Relaxed structures: SrS2O6

The amount of Cl in a sheet of SrS2O6 was varied, by putting it in place of one S atom in cells of 63, 36 and 18 atoms. In each cell the atoms and the in-plane lattice relaxed.

A sheet of SrS2O6, relaxed in HSE06:
9
Lattice="5.9843 0 0 -2.9922 5.1826 0 0 0 15.9222" pbc="T T F"
O 0.232 2.066 6.534
O -1.319 3.949 6.534
O 1.087 4.351 6.534
S 0 3.455 6.887
Sr 0 0 7.962
S 0 3.455 9.038
O -0.232 2.066 9.391
O 1.319 3.949 9.391
O -1.087 4.351 9.391

A sheet of SrS2O6, relaxed in PBEsol:
9
Lattice="5.9447 0 0 -2.9723 5.1482 0 0 0 15.9222" pbc="T T F"
O 0.227 2.027 6.518
O -1.33 3.938 6.518
O 1.103 4.331 6.518
S 0 3.432 6.876
Sr 0 0 7.962
S 0 3.432 9.049
O -0.227 2.027 9.407
O 1.33 3.938 9.407
O -1.103 4.331 9.407

A sheet of SrS2O6, relaxed in r2SCAN:
9
Lattice="5.9684 0 0 -2.9842 5.1688 0 0 0 15.9222" pbc="T T F"
O 0.251 2.053 6.524
O -1.332 3.924 6.524
O 1.08 4.36 6.524
S 0 3.446 6.878
Sr 0 0 7.962
S 0 3.446 9.046
O -0.251 2.053 9.401
O 1.332 3.924 9.401
O -1.08 4.36 9.401

Cl substituting for S in a sheet of SrS2O6, 7.14% Cl, spin-polarized, relaxed in HSE06:
63
Lattice="-14.8645 5.1492 0 2.9729 -15.4476 0 0 0 15.9222" pbc="T T F"
O 1.707 -11.351 6.164
O -11.834 -8.294 6.164
O -10.684 -6.101 6.164
O -2.725 -13.437 6.508
O -4.231 -11.518 6.504
O -1.816 -11.174 6.509
O -7.811 -11.089 6.508
O 0.207 -8.281 6.537
S -11.892 -6.866 6.515
O -7.274 -6.337 6.537
O -8.769 -3.139 6.509
O -10.274 -1.22 6.508
O -7.859 -0.875 6.504
O -1.851 -0.83 6.537
O -11.692 2.095 6.504
O -13.198 4.014 6.509
O -5.704 -8.203 6.551
O -1.363 -6.413 6.602
O 1.037 -5.988 6.551
O -4.873 -5.912 6.602
O -2.683 -3.123 6.602
O -4.252 -1.257 6.551
S -2.925 -12.043 6.859
S -0.032 -6.9 6.915
S -5.959 -6.821 6.915
S -8.967 -1.743 6.859
S -2.927 -1.727 6.915
S -11.891 3.488 6.859
Sr 0.098 -10.374 7.928
Sr -5.9 -10.287 7.944
Sr -11.875 -10.175 7.928
Sr -9.034 -5.196 7.928
Sr -11.924 0.034 7.944
Sr -5.959 -0.046 7.944
Sr -2.973 -5.149 8.076
S -2.924 -12.04 9.009
S -8.965 -1.746 9.009
S -11.894 3.488 9.009
S 0.022 -6.939 9.067
S -6.02 -6.848 9.067
S -2.921 -1.661 9.067
Cl -11.892 -6.866 9.318
O -1.589 -11.584 9.353
O -7.59 -11.504 9.364
O -3.984 -11.114 9.363
O -6.198 -8.25 9.397
O -0.135 -8.344 9.394
O -7.159 -6.009 9.394
O -9.238 -3.13 9.353
O -7.633 -1.292 9.363
O -13.539 -1.243 9.397
O -1.625 -1.094 9.394
O -10.025 -0.821 9.364
O -4.045 -0.805 9.397
O -6.168 2.027 9.364
O -12.167 2.107 9.363
O -12.956 4.416 9.353
O -4.737 -6.299 9.465
O -1.095 -6.102 9.465
O -3.087 -3.047 9.465
O 1.79 -11.285 9.808
O -11.932 -8.255 9.808
O -10.669 -6.206 9.808

Cl substituting for S in a sheet of SrS2O6, 7.14% Cl, spin-polarized, relaxed in PBEsol:
63
Lattice="-14.774 5.1179 0 2.9548 -15.3536 0 0 0 15.9222" pbc="T T F"
O 1.674 -11.277 6.189
O -11.755 -8.265 6.189
O -10.603 -6.048 6.189
O -2.726 -13.381 6.491
O -4.23 -11.429 6.489
O -1.787 -11.102 6.488
O -7.733 -11.024 6.491
O 0.188 -8.253 6.514
O -5.679 -8.178 6.534
O -7.241 -6.272 6.514
O 1.058 -5.947 6.534
O -8.721 -3.137 6.488
O -10.225 -1.185 6.491
O -4.243 -1.228 6.534
O -7.783 -0.858 6.489
O -1.811 -0.829 6.514
O -11.626 2.051 6.489
O -13.13 4.003 6.488
S -11.819 -6.824 6.565
O -1.372 -6.346 6.586
O -4.81 -5.874 6.586
O -2.682 -3.133 6.586
S -2.915 -11.97 6.847
S -8.909 -1.726 6.847
S -11.815 3.461 6.847
S -0.034 -6.856 6.902
S -5.92 -6.778 6.902
S -2.91 -1.72 6.902
Sr 0.093 -10.312 7.915
Sr -5.866 -10.223 7.946
Sr -11.8 -10.117 7.915
Sr -8.977 -5.16 7.915
Sr -11.852 0.032 7.946
Sr -5.921 -0.044 7.946
Sr -2.955 -5.118 8.08
S -2.908 -11.966 9.018
S -8.909 -1.735 9.018
S -11.822 3.465 9.018
S 0.021 -6.901 9.075
S -5.987 -6.804 9.075
S -2.899 -1.649 9.075
Cl -11.819 -6.824 9.31
O -1.563 -11.492 9.365
O -7.527 -11.415 9.382
O -3.986 -11.039 9.38
O -0.118 -8.324 9.405
O -6.148 -8.222 9.414
O -7.149 -5.971 9.405
O -9.171 -3.136 9.365
O -7.567 -1.264 9.38
O -13.444 -1.214 9.414
O -1.597 -1.059 9.405
O -9.989 -0.812 9.382
O -4.046 -0.8 9.414
O -6.122 1.991 9.382
O -12.085 2.067 9.38
O -12.905 4.392 9.365
O -4.699 -6.231 9.482
O -1.119 -6.072 9.482
O -3.046 -3.051 9.482
O 1.753 -11.206 9.803
O -11.855 -8.232 9.803
O -10.582 -6.151 9.803

Cl substituting for S in a sheet of SrS2O6, 7.14% Cl, spin-polarized, relaxed in r2SCAN:
63
Lattice="-14.8221 5.1345 0 2.9644 -15.4035 0 0 0 15.9222" pbc="T T F"
O 1.689 -11.321 6.155
O -11.791 -8.28 6.155
O -10.649 -6.071 6.155
O -2.698 -13.41 6.497
O -4.232 -11.498 6.493
O -1.809 -11.127 6.497
O -7.788 -11.036 6.497
O 0.223 -8.266 6.524
O -5.667 -8.183 6.542
S -11.858 -6.846 6.514
O -7.27 -6.33 6.524
O 1.026 -5.951 6.542
O -8.731 -3.139 6.497
O -4.253 -1.27 6.542
O -10.264 -1.227 6.497
O -7.842 -0.855 6.493
O -1.847 -0.808 6.524
O -11.641 2.084 6.493
O -13.175 3.996 6.497
O -1.378 -6.411 6.596
O -4.863 -5.87 6.596
O -2.652 -3.123 6.596
S -2.914 -12.011 6.85
S -0.035 -6.883 6.908
S -5.943 -6.798 6.908
S -8.945 -1.739 6.85
S -2.915 -1.723 6.908
S -11.856 3.482 6.85
Sr 0.105 -10.351 7.924
Sr -5.879 -10.257 7.945
Sr -11.839 -10.137 7.924
Sr -9.017 -5.185 7.924
Sr -11.893 0.037 7.945
Sr -5.944 -0.049 7.945
Sr -2.964 -5.135 8.082
S -2.912 -12.008 9.016
S -8.944 -1.743 9.016
S -11.86 3.483 9.016
S 0.023 -6.925 9.076
S -6.009 -6.827 9.076
S -2.908 -1.652 9.076
Cl -11.858 -6.846 9.318
O -1.565 -11.568 9.362
O -7.552 -11.482 9.375
O -3.964 -11.063 9.373
O -0.148 -8.336 9.405
O -6.203 -8.234 9.408
O -7.145 -5.973 9.405
O -9.236 -3.13 9.362
O -13.483 -1.255 9.408
O -7.599 -1.305 9.373
O -1.6 -1.095 9.405
O -9.996 -0.799 9.375
O -4.029 -0.78 9.408
O -6.167 2.012 9.375
O -12.153 2.099 9.373
O -12.914 4.429 9.362
O -4.715 -6.288 9.48
O -1.09 -6.073 9.48
O -3.088 -3.042 9.48
O 1.773 -11.244 9.812
O -11.9 -8.246 9.812
O -10.624 -6.183 9.812

Cl substituting for S in a sheet of SrS2O6, 12.5% Cl, spin-polarized, relaxed in HSE06:
36
Lattice="11.8374 0 0 -5.9187 10.2515 0 0 0 15.9222" pbc="T T F"
O 0.07 1.989 6.209
O -1.272 4.07 6.209
O 1.202 4.192 6.209
O 6.153 2.062 6.512
O 4.6 3.942 6.521
O 7.009 4.343 6.538
O -2.754 7.138 6.521
O 3.216 7.136 6.538
O -4.306 9.024 6.538
O 1.669 9.017 6.512
O -1.903 9.423 6.512
O 4.073 9.423 6.521
S 0 3.417 6.56
S 5.917 3.448 6.875
S -2.985 8.526 6.875
S 2.987 8.529 6.875
Sr 5.919 0 7.926
Sr 0.01 0.085 7.957
Sr -2.891 5.075 7.957
Sr 2.881 5.092 7.957
S 5.902 3.432 9.024
S -2.964 8.521 9.024
S 2.98 8.55 9.024
O 5.666 2.042 9.367
Cl 0 3.417 9.351
O 7.22 3.92 9.385
O 4.811 4.322 9.374
O -3.189 7.131 9.374
O 2.744 7.164 9.385
O -1.642 9.011 9.367
O 4.297 9.05 9.374
O -4.046 9.419 9.385
O 1.895 9.45 9.367
O -0.039 2.027 9.84
O -1.184 4.146 9.84
O 1.223 4.078 9.84

Cl substituting for S in a sheet of SrS2O6, 12.5% Cl, spin-polarized, relaxed in PBEsol:
36
Lattice="11.7675 0 0 -5.8838 10.191 0 0 0 15.9222" pbc="T T F"
O 0.084 1.956 6.236
O -1.29 4.045 6.236
O 1.206 4.19 6.236
O 6.098 2.023 6.493
O 4.549 3.939 6.501
O 6.987 4.318 6.516
O -2.744 7.066 6.501
O 3.188 7.076 6.516
O -4.291 8.987 6.516
O 1.645 8.994 6.493
O -1.859 9.365 6.493
O 4.079 9.377 6.501
S 0 3.397 6.61
S 5.875 3.426 6.861
S -2.962 8.47 6.861
S 2.971 8.486 6.861
Sr 5.884 0 7.928
Sr 0.017 0.082 7.947
Sr -2.879 5.039 7.947
Sr 2.862 5.069 7.947
S 5.861 3.413 9.031
S -2.944 8.465 9.031
S 2.967 8.504 9.031
Cl 0 3.397 9.345
O 5.637 2.006 9.383
O 7.188 3.921 9.396
O 4.749 4.302 9.387
O -3.158 7.057 9.387
O 2.743 7.101 9.396
O -1.614 8.974 9.383
O 4.293 9.023 9.387
O -4.047 9.36 9.396
O 1.861 9.402 9.383
O -0.031 1.988 9.837
O -1.205 4.129 9.837
O 1.236 4.074 9.837

Cl substituting for S in a sheet of SrS2O6, 12.5% Cl, spin-polarized, relaxed in r2SCAN:
36
Lattice="11.7967 0 0 -5.8983 10.2162 0 0 0 15.9222" pbc="T T F"
O 0.084 1.972 6.203
O -1.283 4.05 6.203
O 1.2 4.195 6.203
O 6.156 2.052 6.501
O 4.563 3.914 6.51
O 6.977 4.357 6.529
O -2.722 7.103 6.51
O 3.234 7.103 6.529
O -4.313 8.972 6.529
O 1.648 8.967 6.501
O -1.906 9.413 6.501
O 4.057 9.416 6.51
S 0 3.405 6.562
S 5.895 3.44 6.867
S -2.977 8.493 6.867
S 2.981 8.499 6.867
Sr 5.898 0 7.924
Sr 0.013 0.091 7.957
Sr -2.876 5.051 7.957
Sr 2.864 5.074 7.957
S 5.878 3.422 9.032
S -2.953 8.488 9.032
S 2.973 8.523 9.032
O 5.618 2.028 9.376
Cl 0 3.405 9.352
O 7.21 3.891 9.397
O 4.795 4.333 9.385
O -3.201 7.094 9.385
O 2.713 7.135 9.397
O -1.617 8.959 9.376
O 4.304 9.005 9.385
O -4.026 9.407 9.397
O 1.897 9.445 9.376
O -0.04 2.004 9.845
O -1.193 4.141 9.845
O 1.233 4.071 9.845

Cl substituting for S in a sheet of SrS2O6, 25% Cl, spin-polarized, relaxed in HSE06:
18
Lattice="-0.0338 10.1399 0 -5.8416 0.0195 0 0 0 15.9222" pbc="T T F"
O -4.535 4.222 5.889
O -1.143 4.081 6.295
O -5.624 2.058 6.394
S -5.655 3.522 6.528
O -2.696 7.109 6.516
O -4.287 8.957 6.589
O -1.894 9.416 6.591
S -2.956 8.48 6.916
Sr -2.959 5.003 7.856
Sr -5.828 0.108 8.049
S -2.941 8.402 9.058
Cl -0.198 3.28 9.236
O -3.199 7.005 9.355
O -1.61 8.856 9.418
O -4.003 9.311 9.448
O -4.782 4.008 9.541
O -1.329 4.096 9.718
O -0.188 1.979 9.926

Cl substituting for S in a sheet of SrS2O6, 25% Cl, spin-polarized, relaxed in PBEsol:
18
Lattice="-0.0332 10.0865 0 -5.81 0.0191 0 0 0 15.9222" pbc="T T F"
O -4.507 4.228 5.926
O -1.175 4.063 6.311
O -5.591 2.033 6.424
O -2.693 7.045 6.491
S -5.636 3.514 6.579
O -4.284 8.926 6.559
O -1.863 9.367 6.562
S -2.944 8.433 6.893
Sr -2.947 4.977 7.847
Sr -5.801 0.102 8.03
S -2.93 8.358 9.058
Cl -0.168 3.261 9.226
O -3.171 6.944 9.363
O -1.593 8.837 9.426
O -4.017 9.261 9.452
O -4.706 3.986 9.564
O -1.317 4.093 9.695
O -0.18 1.938 9.919

Cl substituting for S in a sheet of SrS2O6, 25% Cl, spin-polarized, relaxed in r2SCAN:
18
Lattice="-0.0377 10.0906 0 -5.8121 0.0217 0 0 0 15.9222" pbc="T T F"
O -4.517 4.242 5.87
O -1.164 4.045 6.28
O -5.56 2.049 6.397
S -5.626 3.521 6.523
O -2.655 7.078 6.505
O -4.301 8.892 6.586
O -1.91 9.415 6.59
S -2.951 8.446 6.912
Sr -2.951 4.975 7.846
Sr -5.803 0.12 8.057
S -2.933 8.36 9.07
Cl -0.188 3.239 9.234
O -3.221 6.961 9.365
O -1.586 8.788 9.43
O -4.72 3.959 9.533
O -3.981 9.294 9.466
O -1.312 4.098 9.692
O -0.206 1.949 9.969
